Relaxed structures: PtZnGa2Al2

One point defect at a time was put into PtZnGa2Al2: Pt-on-Zn antisite; Ga vacancy (4-fold site); Pt-on-Ga antisite (4-fold site). The perfect cell has 24 atoms. Its lattice was held, and the atoms relaxed.

A neutral Pt-on-Zn antisite in PtZnGa2Al2 (R3m), 24-atom cell, relaxed in PBEsol (VASP):
{"group": "R3m", "cell": {"a": 8.36, "c": 20.563}, "sites": [["Al", "3a", 0, 0, 0.3739], ["Al", "3a", 0, 0, 0.6242], ["Al", "9b", 0.0019, 0.5009, 0.6231], ["Al", "9b", 0.0077, 0.5038, 0.3728], ["Ga", "3a", 0, 0, 0.1266], ["Ga", "3a", 0, 0, 0.8746], ["Ga", "9b", 0.0007, 0.5004, 0.1254], ["Ga", "9b", 0.1667, 0.3334, 0.2101], ["Pt", "3a", 0, 0, 0.2531], ["Pt", "3a", 0, 0, 0.7486], ["Pt", "9b", 0.167, 0.334, 0.5846], ["Zn", "9b", 0.0019, 0.501, 0.7504]]}

A neutral Ga vacancy (4-fold site) in PtZnGa2Al2 (R3m), 24-atom cell, relaxed in PBEsol (VASP):
{"group": "R3m", "cell": {"a": 8.36, "c": 20.563}, "sites": [["Al", "3a", 0, 0, 0.3814], ["Al", "3a", 0, 0, 0.618], ["Al", "9b", 0.0035, 0.5018, 0.3696], ["Al", "9b", 0.0063, 0.5031, 0.6236], ["Ga", "3a", 0, 0, 0.8736], ["Ga", "9b", 0.0035, 0.5017, 0.1237], ["Ga", "9b", 0.0138, 0.5069, 0.8776], ["Pt", "3a", 0, 0, 0.263], ["Pt", "9b", 0.1668, 0.3335, 0.5821], ["Zn", "3a", 0, 0, 0.7478], ["Zn", "9b", 0.0249, 0.5124, 0.7534]]}

A neutral Pt-on-Ga antisite (4-fold site) in PtZnGa2Al2 (R3m), 24-atom cell, relaxed in PBEsol (VASP):
{"group": "R3m", "cell": {"a": 8.36, "c": 20.563}, "sites": [["Al", "3a", 0, 0, 0.3707], ["Al", "3a", 0, 0, 0.6228], ["Al", "9b", 0.1675, 0.3351, 0.9558], ["Al", "9b", 0.1768, 0.3537, 0.7085], ["Ga", "3a", 0, 0, 0.8774], ["Ga", "9b", 0.0066, 0.5033, 0.8751], ["Ga", "9b", 0.1688, 0.3376, 0.4606], ["Pt", "3a", 0, 0, 0.1139], ["Pt", "3a", 0, 0, 0.2518], ["Pt", "9b", 0.0005, 0.5003, 0.253], ["Zn", "3a", 0, 0, 0.7492], ["Zn", "9b", 0.1719, 0.3437, 0.0849]]}
